Ni4SiV3 (Pm)

Ni4SiV3 was built from Ni4SiGe3 (Pm; itself made from NiGe by substitution) by replacing Ge by V.

How was it computed?
Structure relaxed by PBEsol in our DFT code. Also run on that structure: PBE (VASP). Relaxed separately: the machine-learned potential PET-OMat-S.

Computing times, on virtual CPUs of a shared Intel Xeon (Granite Rapids) server
Method | k-points | One run
PBEsol (our DFT code) | 7×10×6 | 2 min on 8 CPUs
PBE (VASP) | 7×10×6 | not given
PET-OMat-S | n/a | under 1 s on 1 CPU
One run is the wall time to compute the 8-atom cell from scratch, at fixed geometry with those k-points, plus any analysis of its bands, orbitals and charges, which differs between methods.

The cell's proportions changed by 44% as it relaxed. The density of states is a broadened average over interpolated bands, and can be 20% or more from the value at the Fermi level itself. Bulk Ni4SiV3 was computed with parallel spins. At its relaxed geometry under PBEsol, the lower of two antiparallel starts ends within 15 meV per magnetic atom, so the true order is left open.

Where are the atoms?
The crystal is monoclinic (Pm). Its primitive cell in extended XYZ format, in Å:
8
Lattice="4.4279 0 0.0311 0 4.0818 0 0.0361 0 5.0563" pbc="T T T"
Si 3.936 2.041 3.182
Ni 2.648 0 3.182
Ni 1.893 2.041 1.961
Ni 0.392 0 4.373
Ni 4.064 2.041 0.641
V 2.632 0 0.653
V 1.73 2.041 4.494
V 0.562 0 1.864

What does the calculation predict?
Property | PBEsol | PET-OMat-S | PBE
Formation energy (eV/atom) | −0.260 | −0.226 | n/a
Spin moment per atom (μB) | 0.17 | n/a | 0.25
Volume per atom (Å³) | 11.42 | 11.84 | n/a
Bulk modulus (GPa) | n/a | 191 | n/a
Density of states at E_F (states/eV per atom) | 1.15 | n/a | 1.06

It has no band gap in PBEsol, and the states at the Fermi level are mainly V d and Ni d.

What is known of its stability?
At 0 K, PET-OMat-S finds no imaginary vibration in a supercell of 64 atoms.